Relaxed structures: Hf3Ti2W3C4

One point defect at a time was put into Hf3Ti2W3C4: Hf vacancy (site 2 of 3); W vacancy (site 3 of 3); C interstitial. The perfect cell has 48 atoms. Its lattice was held, and the atoms relaxed.

A neutral Hf vacancy (site 2 of 3) in Hf3Ti2W3C4 (P3m1), 48-atom cell, relaxed in r2SCAN:
{"group": "P3m1", "cell": {"a": 6.247, "c": 19.831}, "sites": [["C", "1a", 0, 0, 0.5611], ["C", "1a", 0, 0, 0.9273], ["C", "1c", "2/3", "1/3", 0.0682], ["C", "1c", "2/3", "1/3", 0.4351], ["C", "3d", 0.0012, 0.5006, 0.9259], ["C", "3d", 0.0032, 0.5016, 0.5592], ["C", "3d", 0.1593, 0.3186, 0.4301], ["C", "3d", 0.1699, 0.3397, 0.0666], ["Hf", "1b", "1/3", "2/3", 0.9947], ["Hf", "1c", "2/3", "1/3", 0.6254], ["Hf", "3d", 0.009, 0.5045, 0.1292], ["Hf", "3d", 0.1681, 0.3362, 0.6306], ["Hf", "3d", 0.3302, 0.1651, 0.9985], ["Ti", "1b", "1/3", "2/3", 0.2605], ["Ti", "1b", "1/3", "2/3", 0.758], ["Ti", "3d", 0.3578, 0.1789, 0.2636], ["Ti", "3d", 0.3589, 0.1795, 0.7509], ["W", "1a", 0, 0, 0.3628], ["W", "1b", "1/3", "2/3", 0.4994], ["W", "1c", "2/3", "1/3", 0.8665], ["W", "3d", 0.1639, 0.3279, 0.8687], ["W", "3d", 0.3241, 0.1621, 0.4977], ["W", "3d", 0.5021, 0.0042, 0.3816]]}

A neutral Hf vacancy (site 2 of 3) in Hf3Ti2W3C4 (P3m1), 48-atom cell, relaxed in PBEsol:
{"group": "P3m1", "cell": {"a": 6.206, "c": 19.68}, "sites": [["C", "1a", 0, 0, 0.561], ["C", "1a", 0, 0, 0.9264], ["C", "1c", "2/3", "1/3", 0.0678], ["C", "1c", "2/3", "1/3", 0.4349], ["C", "3d", 0.002, 0.501, 0.5601], ["C", "3d", 0.1593, 0.3186, 0.4303], ["C", "3d", 0.1691, 0.3381, 0.0671], ["C", "3d", 0.5001, 0.0003, 0.9259], ["Hf", "1b", "1/3", "2/3", 0.9945], ["Hf", "1c", "2/3", "1/3", 0.6282], ["Hf", "3d", 0.0072, 0.5036, 0.1297], ["Hf", "3d", 0.1673, 0.3347, 0.6303], ["Hf", "3d", 0.3304, 0.1652, 0.9981], ["Ti", "1b", "1/3", "2/3", 0.2612], ["Ti", "1b", "1/3", "2/3", 0.753], ["Ti", "3d", 0.3377, 0.1688, 0.7532], ["Ti", "3d", 0.3596, 0.1798, 0.2621], ["W", "1a", 0, 0, 0.3634], ["W", "1b", "1/3", "2/3", 0.4981], ["W", "1c", "2/3", "1/3", 0.8677], ["W", "3d", 0.1654, 0.3308, 0.8679], ["W", "3d", 0.3283, 0.1641, 0.4982], ["W", "3d", 0.5022, 0.0043, 0.3806]]}

A neutral W vacancy (site 3 of 3) in Hf3Ti2W3C4 (P3m1), 48-atom cell, relaxed in r2SCAN:
{"group": "P3m1", "cell": {"a": 6.247, "c": 19.831}, "sites": [["C", "1b", "1/3", "2/3", 0.0674], ["C", "1b", "1/3", "2/3", 0.4324], ["C", "1c", "2/3", "1/3", 0.5583], ["C", "1c", "2/3", "1/3", 0.9257], ["C", "3d", 0.1659, 0.3319, 0.9262], ["C", "3d", 0.1726, 0.3452, 0.5599], ["C", "3d", 0.3338, 0.1669, 0.068], ["C", "3d", 0.3405, 0.1702, 0.4327], ["Hf", "1a", 0, 0, 0.9978], ["Hf", "1b", "1/3", "2/3", 0.6297], ["Hf", "1c", "2/3", "1/3", 0.1337], ["Hf", "3d", 0.1667, 0.3334, 0.1334], ["Hf", "3d", 0.3255, 0.1628, 0.6214], ["Hf", "3d", 0.5003, 0.0006, 0.9979], ["Ti", "1a", 0, 0, 0.2577], ["Ti", "1a", 0, 0, 0.7557], ["Ti", "3d", 0.0226, 0.5113, 0.2633], ["Ti", "3d", 0.0229, 0.5114, 0.7532], ["W", "1b", "1/3", "2/3", 0.8694], ["W", "1c", "2/3", "1/3", 0.3694], ["W", "3d", 0.1631, 0.3262, 0.3807], ["W", "3d", 0.3329, 0.1664, 0.8678], ["W", "3d", 0.5001, 0.0001, 0.4971]]}

A neutral W vacancy (site 3 of 3) in Hf3Ti2W3C4 (P3m1), 48-atom cell, relaxed in PBEsol:
{"group": "P3m1", "cell": {"a": 6.206, "c": 19.68}, "sites": [["C", "1b", "1/3", "2/3", 0.0677], ["C", "1b", "1/3", "2/3", 0.4322], ["C", "1c", "2/3", "1/3", 0.5589], ["C", "1c", "2/3", "1/3", 0.9254], ["C", "3d", 0.166, 0.332, 0.9258], ["C", "3d", 0.1717, 0.3434, 0.56], ["C", "3d", 0.3337, 0.1669, 0.0682], ["C", "3d", 0.337, 0.1685, 0.4333], ["Hf", "1a", 0, 0, 0.9975], ["Hf", "1b", "1/3", "2/3", 0.6299], ["Hf", "1c", "2/3", "1/3", 0.1338], ["Hf", "3d", 0.1667, 0.3334, 0.1336], ["Hf", "3d", 0.3265, 0.1632, 0.6224], ["Hf", "3d", 0.5003, 0.0005, 0.9975], ["Ti", "1a", 0, 0, 0.2582], ["Ti", "1a", 0, 0, 0.7551], ["Ti", "3d", 0.0198, 0.5099, 0.7527], ["Ti", "3d", 0.021, 0.5105, 0.2628], ["W", "1b", "1/3", "2/3", 0.8689], ["W", "1c", "2/3", "1/3", 0.3712], ["W", "3d", 0.0001, 0.5001, 0.4972], ["W", "3d", 0.163, 0.3261, 0.3799], ["W", "3d", 0.3331, 0.1665, 0.8675]]}

A neutral C interstitial in Hf3Ti2W3C4 (P3m1), 48-atom cell, relaxed in r2SCAN:
{"group": "P3m1", "cell": {"a": 6.247, "c": 19.831}, "sites": [["C", "1a", 0, 0, 0.0641], ["C", "1a", 0, 0, 0.2055], ["C", "1a", 0, 0, 0.434], ["C", "1b", "1/3", "2/3", 0.5615], ["C", "1b", "1/3", "2/3", 0.9249], ["C", "3d", 0.0015, 0.5008, 0.066], ["C", "3d", 0.0084, 0.5042, 0.4321], ["C", "3d", 0.3352, 0.1676, 0.9248], ["C", "3d", 0.3356, 0.1678, 0.5593], ["Hf", "1a", 0, 0, 0.6266], ["Hf", "1b", "1/3", "2/3", 0.1284], ["Hf", "1c", "2/3", "1/3", 0.9968], ["Hf", "3d", 0.1664, 0.3329, 0.9957], ["Hf", "3d", 0.3313, 0.1656, 0.1319], ["Hf", "3d", 0.5012, 0.0024, 0.6309], ["Ti", "1c", "2/3", "1/3", 0.2648], ["Ti", "1c", "2/3", "1/3", 0.759], ["Ti", "3d", 0.1542, 0.3084, 0.7509], ["Ti", "3d", 0.16, 0.3201, 0.2595], ["W", "1a", 0, 0, 0.8664], ["W", "1b", "1/3", "2/3", 0.3709], ["W", "1c", "2/3", "1/3", 0.5001], ["W", "3d", 0.0011, 0.5005, 0.8674], ["W", "3d", 0.1711, 0.3422, 0.4981], ["W", "3d", 0.3333, 0.1667, 0.381]]}

A neutral C interstitial in Hf3Ti2W3C4 (P3m1), 48-atom cell, relaxed in PBEsol:
{"group": "P3m1", "cell": {"a": 6.206, "c": 19.68}, "sites": [["C", "1b", "1/3", "2/3", 0.0641], ["C", "1b", "1/3", "2/3", 0.2049], ["C", "1b", "1/3", "2/3", 0.4324], ["C", "1c", "2/3", "1/3", 0.5605], ["C", "1c", "2/3", "1/3", 0.9244], ["C", "3d", 0.1664, 0.3328, 0.5606], ["C", "3d", 0.1666, 0.3333, 0.9245], ["C", "3d", 0.335, 0.1675, 0.0661], ["C", "3d", 0.3364, 0.1682, 0.4331], ["Hf", "1a", 0, 0, 0.996], ["Hf", "1b", "1/3", "2/3", 0.6304], ["Hf", "1c", "2/3", "1/3", 0.1292], ["Hf", "3d", 0, 0.5, 0.9955], ["Hf", "3d", 0.1675, 0.335, 0.1317], ["Hf", "3d", 0.3335, 0.1668, 0.6304], ["Ti", "1a", 0, 0, 0.2623], ["Ti", "1a", 0, 0, 0.7535], ["Ti", "3d", 0.0005, 0.5003, 0.7529], ["Ti", "3d", 0.013, 0.5065, 0.2598], ["W", "1a", 0, 0, 0.4988], ["W", "1b", "1/3", "2/3", 0.8672], ["W", "1c", "2/3", "1/3", 0.3764], ["W", "3d", 0.0006, 0.5003, 0.4989], ["W", "3d", 0.1657, 0.3313, 0.3784], ["W", "3d", 0.3326, 0.1663, 0.8667]]}
